Relaxed structures: GaAs

One point defect at a time was put into GaAs: As vacancy; Ga-on-As antisite; Ga vacancy. The perfect cell has 32 atoms. Its lattice was held, and the atoms relaxed.

GaAs (Pa-3), relaxed in PBE (GPAW):
{"group": "Pa-3", "cell": {"a": 7.069}, "sites": [["As", "8c", 0.14, 0.14, 0.14], ["Ga", "8c", 0.1591, 0.6591, 0.8409]]}

A neutral As vacancy in GaAs (Pa-3), 32-atom cell, relaxed in PBE (GPAW):
31
Lattice="7.0686 0 7.0686 0 7.0686 7.0686 0 -7.0686 7.0686" pbc="T T T"
Ga 1.134 -1.148 2.417
As 2.511 -0.792 4.514
Ga 2.121 1.767 5.493
Ga 1.233 -2.379 5.907
Ga 1.167 4.389 5.942
As 1.002 1.051 7.858
As 2.574 -2.641 8.082
Ga 4.649 -1.179 8.129
As 2.623 4.543 8.089
As 1.03 -6.034 8.184
Ga 1.19 -1.056 9.397
Ga 2.369 2.414 9.414
As 4.455 0.947 9.519
As 6.084 -2.544 9.603
Ga 2.454 -4.7 9.777
As 2.527 -1.073 11.617
As 1.021 2.529 11.582
Ga 4.685 -2.466 11.725
Ga 4.645 4.792 11.703
Ga 5.446 0.868 11.787
As 4.531 -4.549 13.13
Ga 2.384 1.103 13.069
As 6.107 -1.067 13.201
As 4.505 2.637 13.17
As 6.19 6.052 13.178
Ga 5.961 -4.654 15.277
Ga 5.979 2.404 15.264
Ga 4.765 -1.215 15.355
As 4.594 0.932 16.675
As 6.22 -2.62 16.782
Ga 5.968 1.091 18.788

A neutral Ga-on-As antisite in GaAs (Pa-3), 32-atom cell, relaxed in PBE (GPAW):
{"group": "R3", "cell": {"a": 9.997, "c": 24.487}, "sites": [["As", "3a", 0, 0, 0.4277], ["As", "3a", 0, 0, 0.5687], ["As", "3a", 0, 0, 0.9413], ["As", "9b", 0.0174, 0.2585, 0.1876], ["As", "9b", 0.0244, 0.2607, 0.6901], ["As", "9b", 0.0884, 0.6768, 0.9769], ["As", "9b", 0.0986, 0.6901, 0.4786], ["Ga", "3a", 0, 0, 0.058], ["Ga", "3a", 0, 0, 0.1702], ["Ga", "3a", 0, 0, 0.3263], ["Ga", "3a", 0, 0, 0.6695], ["Ga", "3a", 0, 0, 0.8353], ["Ga", "9b", 0.0458, 0.2736, 0.4412], ["Ga", "9b", 0.0531, 0.4398, 0.6109], ["Ga", "9b", 0.1026, 0.7051, 0.7264], ["Ga", "9b", 0.1077, 0.7151, 0.2226]]}

A neutral Ga vacancy in GaAs (Pa-3), 32-atom cell, relaxed in PBE (GPAW):
{"group": "R3", "cell": {"a": 9.997, "c": 24.487}, "sites": [["As", "3a", 0, 0, 0.0518], ["As", "3a", 0, 0, 0.4327], ["As", "3a", 0, 0, 0.5704], ["As", "3a", 0, 0, 0.9476], ["As", "9b", 0.007, 0.2396, 0.186], ["As", "9b", 0.0071, 0.2547, 0.6907], ["As", "9b", 0.085, 0.6787, 0.4792], ["As", "9b", 0.0971, 0.6908, 0.977], ["Ga", "3a", 0, 0, 0.3322], ["Ga", "3a", 0, 0, 0.6713], ["Ga", "3a", 0, 0, 0.8192], ["Ga", "9b", 0.0386, 0.2776, 0.9392], ["Ga", "9b", 0.0473, 0.2727, 0.4485], ["Ga", "9b", 0.1079, 0.721, 0.7226], ["Ga", "9b", 0.1159, 0.7302, 0.225]]}
